Relaxed structures: SnSe

Films of SnSe with (110) faces were cut to different thicknesses. Each has the bulk's composition, and bare surfaces. The in-plane lattice was held at the bulk's, and all atoms relaxed.

The (110) surface of SnSe (Fm-3m), 18.9 Å film, relaxed in PBEsol (VASP):
18
Lattice="5.9473 0 0 0 4.2053 0 0 0 29.8062" pbc="T T F"
Se 0 2.103 6.594
Sn 2.974 2.103 6.594
Sn 0 0 8.449
Se 2.974 0 8.449
Se 0 2.103 10.775
Sn 2.974 2.103 10.764
Sn 0 0 12.766
Se 2.974 0 12.767
Se 0 2.103 14.903
Sn 2.974 2.103 14.903
Sn 0 0 17.041
Se 2.974 0 17.04
Se 0 2.103 19.031
Sn 2.974 2.103 19.042
Sn 0 0 21.357
Se 2.974 0 21.357
Se 0 2.103 23.212
Sn 2.974 2.103 23.212
